Orthorhombic Mg5HgO6 from first principles

This crystal was derived from Mg5ZnO6 (Cmmm; itself made from MgO by substitution) by replacing Zn by Hg.

VASP relaxed the cell in PBEsol, with PBE PAW potentials (O, Mg, Hg), a 520 eV cutoff, Gaussian smearing of 0.1 eV. A copy was also relaxed with the machine-learned potential MACE-MPA-0.

Computing times, on virtual CPUs of a shared server
Method | k-points | One run
PBEsol (VASP) | 8×8×8 | 2.3 min on 2 CPUs
TPSS (VASP) | 8×8×8 | 3.8 min on 16 CPUs
MACE-MPA-0 | n/a | under 1 s on 1 CPU
One run is the wall time to compute the 12-atom cell from scratch, at fixed geometry with those k-points, plus any analysis of its bands, orbitals and charges, which differs between methods.

The density of states is a broadened average over interpolated bands, and can be 20% or more from the value at the Fermi level itself.

The crystal is orthorhombic, Cmmm (No. 65), with a = 4.399 Å, b = 13.111 Å, c = 4.366 Å. Its sites are O 4j (0, 0.3187, 1/2), 4i (0, 0.1628, 0), 2d (0, 0, 1/2), 2b (0, 1/2, 0); Mg 2a (0, 0, 0), 4i (0, 0.3291, 0), 4j (0, 0.1659, 1/2); Hg 2c (0, 1/2, 1/2).

Method | Formation energy (eV/atom) | Volume per atom (Å³) | Bulk modulus (GPa) | Density of states within 0.4 eV of E_F (states/eV per atom)
PBEsol | −2.262 | 10.49 | n/a | 0.02
MACE-MPA-0 | −2.287 | 10.71 | 138 | n/a

It has no band gap in PBEsol, and the states at the Fermi level are mainly O p and Hg d.

At 0 K, MACE-MPA-0 finds no imaginary vibration in a supercell of 24 atoms.